ScY2AlN4 (P-42m)

ScY2AlN4 was modelled from InGa2AlN4 (P-42m; itself made from Ga3AlN4 by substitution) by replacing In by Sc, then replacing Ga by Y.

The geometry is from PBEsol (VASP, 520 eV cutoff) under symmetry constraints. Single-point runs followed with G0W0@PBE (VASP). Values from the machine-learned potential SevenNet-l3i5+D3(BJ) follow a separate relaxation.

Computing times, on virtual CPUs of a shared server
Method | k-points | One run
PBEsol (VASP) | 6×6×6 | 1.9 min on 1 CPU
revTPSS (VASP) | 6×6×6 | 3.6 min on 2 CPUs
HSE06 (VASP) | 3×3×3 | 7.9 min on 1 CPU
G0W0@PBE (VASP) | 3×3×3 | 6.6 min on 16 CPUs
SevenNet-l3i5+D3(BJ) | n/a | under 1 s on 1 CPU
One run is the wall time to compute the 8-atom cell from scratch, at fixed geometry with those k-points, plus any analysis of its bands, orbitals and charges, which differs between methods.

The G0W0@PBE gap is rough, as its k-mesh is coarse.

The crystal is tetragonal (P-42m). Its primitive cell in JSON:
{"lattice_angstrom": [[0.0, 4.972, 0.0], [-4.972, 0.0, 0.0], [0.0, 0.0, 4.8113]], "species": ["N", "N", "N", "N", "Al", "Y", "Y", "Sc"], "fractional": [[0.7621, 0.2379, 0.785], [0.2379, 0.2379, 0.215], [0.2379, 0.7621, 0.785], [0.7621, 0.7621, 0.215], [0.0, 0.0, 0.0], [0.0, 0.5, 0.5], [0.5, 0.0, 0.5], [0.5, 0.5, 0.0]]}

Property | Method and value
Band gap (eV) | PBEsol gives 0.85, G0W0@PBE gives 1.70
Formation energy (eV/atom) | PBEsol gives −1.457, SevenNet-l3i5+D3(BJ) gives −1.477
Volume per atom (Å³) | PBEsol gives 14.87, SevenNet-l3i5+D3(BJ) gives 15.02
Bulk modulus (GPa) | PBEsol gives 138, SevenNet-l3i5+D3(BJ) gives 132
Harmonic-mean electron mass (m_e) | PBEsol gives 0.341
Harmonic-mean hole mass (m_e) | PBEsol gives 1.23

In PBEsol the gap is direct; the valence edge is mainly N p.

At 0 K, PBEsol finds no imaginary vibration at the zone centre.